Tetragonal HfTiHg from first principles

This crystal was built from HfNbAg (P4/nmm) by replacing Nb by Ti, then replacing Ag by Hg.

Method
We optimised the atoms and lattice with plane-wave r2SCAN in our DFT code, keeping the symmetry. For comparison we relaxed it with the hybrid HSE06 (our DFT code), PBEsol (our DFT code) and the machine-learned potential PET-OMAD-S.

Computing times, on virtual CPUs of a shared AMD EPYC server
Method | k-points | One run
r2SCAN (our DFT code) | 12×12×4 | 78 s on 1 CPU
r2SCAN (VASP) | 12×12×4 | not given
PBEsol (our DFT code) | 12×12×4 | 49 s on 1 CPU
MS2 (VASP) | 12×12×4 | not given
MS-PBEl (VASP) | 12×12×4 | not given
HSE06 (our DFT code) | 10×10×3 | 60 s on 6 CPUs
PET-OMAD-S | n/a | under 1 s on 1 CPU
One run is the wall time to compute the 6-atom cell from scratch, at fixed geometry with those k-points, plus any analysis of its bands, orbitals and charges, which differs between methods.

HSE06 tends to make a metal's bands too wide and its moments too large, so a GGA is often nearer to measurement. The density of states is a broadened average over interpolated bands, and can be 20% or more from the value at the Fermi level itself.

Structure
Tetragonal, P4/nmm (No. 129, origin choice 1), with a = 3.529 Å, c = 9.586 Å
Ti 2c (0, 1/2, 0.436)
Hg 2c (0, 1/2, 0.088)
Hf 2c (1/2, 0, 0.264)

Stability
At 0 K, r2SCAN finds no imaginary vibration at the zone centre.

Properties
Property | r2SCAN | HSE06 | PBEsol | PET-OMAD-S
Formation energy (eV/atom) | −0.010 | −0.019 | −0.063 | −0.097
Volume per atom (Å³) | 19.89 | 20.01 | 19.34 | 19.36
Bulk modulus (GPa) | n/a | 106 | 114 | 108
Density of states at E_F (states/eV per atom) | 0.98 | 0.65 | 1.07 | n/a
Shear modulus (GPa) | n/a | n/a | 33 | 23
Highest phonon at Γ (cm⁻¹) | 244 | 281 | 243 | 240

It has no band gap in r2SCAN, and the states at the Fermi level are mainly Ti d and Hf d. It has none in HSE06 either.